Relaxed structures: Ag4Cd8Tl4S15Cl

A second Cl atom was put on S sites at different distances from the first, in Cl-doped AgCd2TlS4. All runs used one cell of 32 atoms, in which the atoms and the lattice relaxed.

Ag4Cd8Tl4S15Cl (Cm), spin-polarized, relaxed in r2SCAN:
{"group": "Cm", "cell": {"a": 25.05, "b": 8.393, "c": 8.373, "beta": 109.13}, "sites": [["Ag", "2a", 0.0056, 0, 0.5065], ["Ag", "2a", 0.248, 0.5, 0.7529], ["Ag", "2a", 0.2597, 0, 0.2207], ["Ag", "2a", 0.4945, 0, 0.9958], ["Cd", "4b", 0.1183, 0.2698, 0.3601], ["Cd", "4b", 0.1254, 0.2492, 0.8783], ["Cd", "4b", 0.3765, 0.2568, 0.6329], ["Cd", "4b", 0.3767, 0.2554, 0.131], ["Cl", "2a", 0.1753, 0, 0.3993], ["S", "2a", 0.1844, 0, 0.9382], ["S", "2a", 0.1864, 0.5, 0.9413], ["S", "2a", 0.1875, 0.5, 0.4395], ["S", "2a", 0.4348, 0, 0.685], ["S", "2a", 0.436, 0, 0.1926], ["S", "2a", 0.4408, 0.5, 0.2007], ["S", "2a", 0.441, 0.5, 0.6865], ["S", "4b", 0.0591, 0.2548, 0.0539], ["S", "4b", 0.0641, 0.2544, 0.5658], ["S", "4b", 0.3139, 0.2522, 0.3204], ["S", "4b", 0.317, 0.2692, 0.8232], ["Tl", "2a", 0.2507, 0.5, 0.2493], ["Tl", "2a", 0.256, 0, 0.7562], ["Tl", "2a", 0.4988, 0.5, 0.0008], ["Tl", "2a", 0.4988, 0, 0.5032]]}

Ag4Cd8Tl4S15Cl (Cm), spin-polarized, relaxed in PBEsol:
{"group": "Cm", "cell": {"a": 24.85, "b": 8.302, "c": 8.283, "beta": 109.2}, "sites": [["Ag", "2a", 0.0045, 0, 0.5051], ["Ag", "2a", 0.2478, 0.5, 0.7531], ["Ag", "2a", 0.2594, 0, 0.2215], ["Ag", "2a", 0.4956, 0, 0.997], ["Cd", "4b", 0.1188, 0.2691, 0.3621], ["Cd", "4b", 0.1253, 0.2496, 0.878], ["Cd", "4b", 0.3763, 0.2548, 0.1294], ["Cd", "4b", 0.3765, 0.2557, 0.632], ["Cl", "2a", 0.1774, 0, 0.4042], ["S", "2a", 0.1846, 0, 0.9413], ["S", "2a", 0.1865, 0.5, 0.9376], ["S", "2a", 0.1879, 0.5, 0.4432], ["S", "2a", 0.4355, 0, 0.689], ["S", "2a", 0.4361, 0, 0.1878], ["S", "2a", 0.4403, 0.5, 0.2022], ["S", "2a", 0.4407, 0.5, 0.6835], ["S", "4b", 0.0593, 0.2571, 0.0548], ["S", "4b", 0.0636, 0.2503, 0.5653], ["S", "4b", 0.3138, 0.2488, 0.3192], ["S", "4b", 0.3161, 0.2711, 0.8205], ["Tl", "2a", 0.2507, 0.5, 0.2495], ["Tl", "2a", 0.2561, 0, 0.7598], ["Tl", "2a", 0.4987, 0.5, 0.0009], ["Tl", "2a", 0.4988, 0, 0.5019]]}

Ag2Cd4Tl2S7Cl (Cm), close pair, relaxed in r2SCAN:
{"group": "Cm", "cell": {"a": 25.125, "b": 8.379, "c": 8.474, "beta": 109.64}, "sites": [["Ag", "2a", 0.011, 0.5, 0.0111], ["Ag", "2a", 0.2316, 0.5, 0.7318], ["Ag", "2a", 0.2421, 0, 0.2424], ["Ag", "2a", 0.4937, 0.5, 0.4934], ["Cd", "4b", 0.1228, 0.2424, 0.8782], ["Cd", "4b", 0.1229, 0.2422, 0.366], ["Cd", "4b", 0.3802, 0.2283, 0.1215], ["Cd", "4b", 0.3805, 0.2279, 0.6394], ["Cl", "2a", 0.3277, 0.5, 0.0256], ["Cl", "2a", 0.3293, 0.5, 0.6367], ["S", "2a", 0.0566, 0, 0.7982], ["S", "2a", 0.0567, 0, 0.3142], ["S", "2a", 0.0636, 0.5, 0.8054], ["S", "2a", 0.0639, 0.5, 0.3214], ["S", "2a", 0.31, 0, 0.0627], ["S", "2a", 0.3101, 0, 0.5568], ["S", "4b", 0.1804, 0.2455, 0.1792], ["S", "4b", 0.1835, 0.2415, 0.6827], ["S", "4b", 0.4336, 0.2461, 0.4333], ["S", "4b", 0.4426, 0.2397, 0.943], ["Tl", "2a", 0.0007, 0.5, 0.5003], ["Tl", "2a", 0.0016, 0, 0.0014], ["Tl", "2a", 0.2496, 0, 0.7494], ["Tl", "2a", 0.259, 0.5, 0.2627]]}

Ag2Cd4Tl2S7Cl (Cm), close pair, relaxed in PBEsol:
{"group": "Cm", "cell": {"a": 24.904, "b": 8.29, "c": 8.375, "beta": 109.6}, "sites": [["Ag", "2a", 0.0088, 0.5, 0.0089], ["Ag", "2a", 0.2333, 0.5, 0.7331], ["Ag", "2a", 0.2431, 0, 0.2431], ["Ag", "2a", 0.4947, 0.5, 0.4945], ["Cd", "4b", 0.123, 0.2431, 0.8787], ["Cd", "4b", 0.1231, 0.2429, 0.3665], ["Cd", "4b", 0.3798, 0.2281, 0.1225], ["Cd", "4b", 0.38, 0.2278, 0.6375], ["Cl", "2a", 0.3268, 0.5, 0.024], ["Cl", "2a", 0.3278, 0.5, 0.6346], ["S", "2a", 0.0571, 0, 0.7966], ["S", "2a", 0.0572, 0, 0.3171], ["S", "2a", 0.0633, 0.5, 0.8101], ["S", "2a", 0.0635, 0.5, 0.3164], ["S", "2a", 0.3094, 0, 0.0663], ["S", "2a", 0.3095, 0, 0.5521], ["S", "4b", 0.1814, 0.2433, 0.1807], ["S", "4b", 0.1836, 0.2454, 0.6831], ["S", "4b", 0.4343, 0.25, 0.4341], ["S", "4b", 0.442, 0.2381, 0.9422], ["Tl", "2a", 0.001, 0.5, 0.5007], ["Tl", "2a", 0.0015, 0, 0.0014], ["Tl", "2a", 0.2493, 0, 0.7492], ["Tl", "2a", 0.2588, 0.5, 0.2614]]}

Ag2Cd4Tl2S7Cl (P1), middle pair, relaxed in r2SCAN:
32
Lattice="5.9019 5.9065 0.0813 -5.9018 5.9063 -0.082 0.1638 5.906 11.9495" pbc="T T T"
Tl 0.001 5.762 0
Tl 0 11.754 -0.001
Ag 2.97 8.811 0.254
S -4.428 7.418 1.326
S -1.626 10.293 1.333
S 1.442 7.25 1.528
S -1.427 4.363 1.584
Cd -0.262 8.676 2.705
Cd -2.939 5.994 2.769
Cd 0.008 2.788 3.063
Cd 3.001 5.872 3.087
Cl 1.029 10.544 3.95
S -1.478 7.265 4.442
S 1.501 4.322 4.5
S 4.323 7.402 4.535
Ag 0.418 6.23 5.767
Tl -2.869 8.87 5.934
Tl 3.031 9.513 6.016
Ag -0.256 12.137 6.182
S -1.336 10.228 7.449
S 1.742 7.4 7.497
S 1.642 13.171 7.506
Cl 5.036 10.543 8.079
Cd 0.156 8.693 8.887
Cd -2.836 11.777 8.863
Cd 3.103 11.899 9.179
Cd 0.426 14.582 9.243
S 1.592 10.269 10.364
S -1.278 13.156 10.421
S -1.31 7.417 10.541
S -4.112 10.292 10.534
Ag 3.096 8.81 11.776

Ag2Cd4Tl2S7Cl (P1), middle pair, relaxed in PBEsol:
32
Lattice="5.8476 5.8394 0.0711 -5.8479 5.8396 -0.0705 0.1417 5.8404 11.8341" pbc="T T T"
Tl -0.001 5.715 0
Tl 0 11.616 0.001
Ag 2.943 8.722 0.21
S -4.372 7.343 1.326
S -1.615 10.16 1.341
S 1.461 7.198 1.504
S -1.43 4.292 1.556
Cd -0.24 8.574 2.702
Cd -2.9 5.918 2.755
Cd 0.007 2.757 3.03
Cd 2.974 5.811 3.054
Cl 1.014 10.449 3.939
S 1.471 4.294 4.449
S -1.442 7.162 4.416
S 4.296 7.314 4.504
Ag 0.4 6.129 5.714
Tl -2.853 8.76 5.882
Tl 2.998 9.398 5.951
Ag -0.258 11.968 6.121
S 1.694 7.317 7.4
S -1.33 10.134 7.386
S 1.583 13.002 7.42
Cl 4.975 10.452 7.969
Cd 0.134 8.598 8.804
Cd -2.834 11.653 8.779
Cd 3.041 11.759 9.081
Cd 0.382 14.415 9.133
S 1.571 10.132 10.279
S -1.321 13.038 10.331
S -1.334 7.345 10.438
S -4.091 10.162 10.423
Ag 3.046 8.722 11.696

Ag2Cd4Tl2S7Cl (Cm), far pair, relaxed in r2SCAN:
{"group": "Cm", "cell": {"a": 25.115, "b": 8.396, "c": 8.37, "beta": 108.4}, "sites": [["Ag", "2a", 0.014, 0, 0.541], ["Ag", "2a", 0.2519, 0.5, 0.7579], ["Ag", "2a", 0.2593, 0, 0.2112], ["Ag", "2a", 0.4878, 0, 0.9861], ["Cd", "4b", 0.1166, 0.276, 0.3566], ["Cd", "4b", 0.1309, 0.2431, 0.8848], ["Cd", "4b", 0.3726, 0.2376, 0.1404], ["Cd", "4b", 0.3746, 0.2589, 0.6502], ["Cl", "2a", 0.1562, 0, 0.3229], ["Cl", "2a", 0.4436, 0.5, 0.1979], ["S", "2a", 0.1875, 0.5, 0.4455], ["S", "2a", 0.1879, 0.5, 0.9473], ["S", "2a", 0.1894, 0, 0.9239], ["S", "2a", 0.4314, 0, 0.6812], ["S", "2a", 0.4389, 0, 0.2066], ["S", "2a", 0.4401, 0.5, 0.6882], ["S", "4b", 0.0575, 0.2674, 0.0461], ["S", "4b", 0.0658, 0.257, 0.5719], ["S", "4b", 0.3133, 0.2516, 0.3359], ["S", "4b", 0.3182, 0.2637, 0.8434], ["Tl", "2a", 0.0004, 0.5, 0.5175], ["Tl", "2a", 0.0105, 0, 0.9822], ["Tl", "2a", 0.251, 0.5, 0.2527], ["Tl", "2a", 0.2512, 0, 0.6793]]}

Ag2Cd4Tl2S7Cl (Cm), far pair, relaxed in PBEsol:
{"group": "Cm", "cell": {"a": 24.914, "b": 8.309, "c": 8.281, "beta": 108.55}, "sites": [["Ag", "2a", 0.0124, 0, 0.5414], ["Ag", "2a", 0.2511, 0.5, 0.7592], ["Ag", "2a", 0.2598, 0, 0.2134], ["Ag", "2a", 0.4905, 0, 0.9869], ["Cd", "4b", 0.1176, 0.2748, 0.3603], ["Cd", "4b", 0.1303, 0.2429, 0.8852], ["Cd", "4b", 0.3722, 0.2365, 0.1375], ["Cd", "4b", 0.3746, 0.2573, 0.6475], ["Cl", "2a", 0.1586, 0, 0.3244], ["Cl", "2a", 0.443, 0.5, 0.1997], ["S", "2a", 0.1876, 0.5, 0.9428], ["S", "2a", 0.1882, 0.5, 0.4509], ["S", "2a", 0.1899, 0, 0.928], ["S", "2a", 0.4323, 0, 0.6846], ["S", "2a", 0.439, 0, 0.1994], ["S", "2a", 0.4394, 0.5, 0.6855], ["S", "4b", 0.0583, 0.2689, 0.0492], ["S", "4b", 0.0654, 0.2529, 0.5719], ["S", "4b", 0.3131, 0.2483, 0.3335], ["S", "4b", 0.3172, 0.2663, 0.8389], ["Tl", "2a", 0.0003, 0.5, 0.5142], ["Tl", "2a", 0.0096, 0, 0.9844], ["Tl", "2a", 0.2505, 0, 0.6847], ["Tl", "2a", 0.2505, 0.5, 0.2526]]}
